Trigonal Sn3Si5 from first principles

Sn3Si5 was derived from Ge3Si5 (P3m1; itself made from Si by substitution) by replacing Ge by Sn.

How was it computed?
GPAW relaxed the cell in PBEsol, with GPAW's PBE PAW data sets, plane waves to 550 eV, Gaussian smearing of 0.1 eV. A copy was also relaxed with the machine-learned potential PET-MAD-S 1.6.

Computing times, on virtual CPUs of a shared server
Method | k-points | One run
PBEsol (GPAW) | 11×11×3 | 2.5 min on 2 CPUs
r2SCAN+rVV10 (VASP) | 11×11×3 | not given
PET-MAD-S 1.6 | n/a | under 1 s on 1 CPU
One run is the wall time to compute the 8-atom cell from scratch, at fixed geometry with those k-points, plus any analysis of its bands, orbitals and charges, which differs between methods.

The density of states is a broadened average over interpolated bands, and can be 20% or more from the value at the Fermi level itself.

Where are the atoms?
The crystal is trigonal (P3m1). Its primitive cell in JSON:
{"lattice_angstrom": [[2.0596, 3.5673, 0.0], [2.0596, -3.5673, 0.0], [0.0, 0.0, -13.6294]], "species": ["Si", "Si", "Si", "Si", "Si", "Sn", "Sn", "Sn"], "fractional": [[0.6667, 0.3333, 0.2774], [0.3333, 0.6667, 0.2274], [0.6667, 0.3333, 0.4514], [0.6667, 0.3333, 0.7945], [0.6667, 0.3333, 0.9672], [0.3333, 0.6667, 0.0363], [0.3333, 0.6667, 0.5198], [0.3333, 0.6667, 0.7258]]}

What does the calculation predict?
Method | Formation energy (eV/atom) | Volume per atom (Å³) | Bulk modulus (GPa) | Density of states at E_F (states/eV per atom)
PBEsol | 0.142 | 25.03 | n/a | 0.08
PET-MAD-S 1.6 | 0.163 | 25.42 | 64 | n/a

It has no band gap in PBEsol, and the states at the Fermi level are mainly Si p, Si s and Sn p.

What is known of its stability?
At 0 K, PET-MAD-S 1.6 finds no imaginary vibration in a supercell of 32 atoms. In PBEsol it is unstable against its elements.